GdFe5Ge7 (Imm2)

The starting structure is that of LuFe5Al7 (Imm2), with Lu replaced by Gd, and Al replaced by Ge.

Method
VASP relaxed the atoms and the lattice in PBE+U, with PBE PAW potentials (Fe_pv, Ge_d, Gd), a 520 eV cutoff, Gaussian smearing of 0.1 eV, U = 6 eV on Gd f and 6×6×6 k-points along the computed cell's own vectors. The spins are collinear and spin–orbit coupling is left out, so no moment has an orbital part. An atom's moment is the part within a sphere round it, so the atoms' moments needn't add up to the cell's. In a test, such moments on V to Ni lay typically 0.2 to 0.4 μB from measured ordered moments. In a test, a search of spin orders like the one below ended with antiparallel spins for three in four known antiferromagnets, and with parallel ones for seven in eight ferromagnets.

Computing times, on virtual CPUs of a shared server
Method | k-points | Work | Runs | Total CPU time
PBE+U (VASP) | 6×6×6 | 1 cell of 13 atoms, relaxed | 5 | 26 h
A total includes any relaxation, mostly from another method's geometry, and further runs for band edges, spin states, other properties or references, whose cells and meshes can differ.

The PBE+U formation energy is against the pure elements, each relaxed by the same method, and has no fitted corrections. In a test on known compounds, such values lay typically 0.05 eV per atom from measured enthalpies, and over 0.18 in one case of ten. It doesn't show whether the crystal is stable against other compounds.

Structure
The crystal is orthorhombic, Imm2 (No. 44), with a = 5.091 Å, b = 9.116 Å, c = 8.265 Å. These and the sites are of the conventional cell, and the computed one has 13 atoms.

Element | Site | Position | Spin moment in PBE+U (μB)
Fe | 8e | 0.2420, 0.2737, 0.2480 | −1.57
Fe | 2b | 1/2, 0, 0.2541 | −1.18
Ge | 2a | 0, 0, 0.6415 | 0.05
Ge | 2a | 0, 0, 0.3405 | 0.04
Ge | 4d | 0, 0.3296, 0.9782 | 0.06
Ge | 2b | 0, 1/2, 0.2684 | 0.02
Ge | 4d | 0, 0.3175, 0.5213 | 0.06
Gd | 2a | 0, 0, 0.0032 | 6.94

Results
Net spin moment of the 13-atom cell: PBE+U gives 0.38 μB
Formation energy: PBE+U gives −0.144 eV/atom
Volume: PBE+U gives 14.75 Å³ per atom

In PBE+U the state given has antiparallel spins that don't cancel, and no gap or one of under 0.1 eV. Its spins started with sizes of 3 μB on Fe and 7 μB on Gd. The crystal was first relaxed from a start with the spin of Gd opposed to those of the 3d metals, and one other pattern of signs was then tried at that geometry. The first state is the one given. The other had parallel spins, with a net moment of 13.71 μB for this cell, and lay 7 meV per atom of Fe or Gd above it. So small a difference leaves the true order open. The relaxation kept the symmetry of the atoms and their starting spins. Any distortions of under 0.02 Å were then averaged out.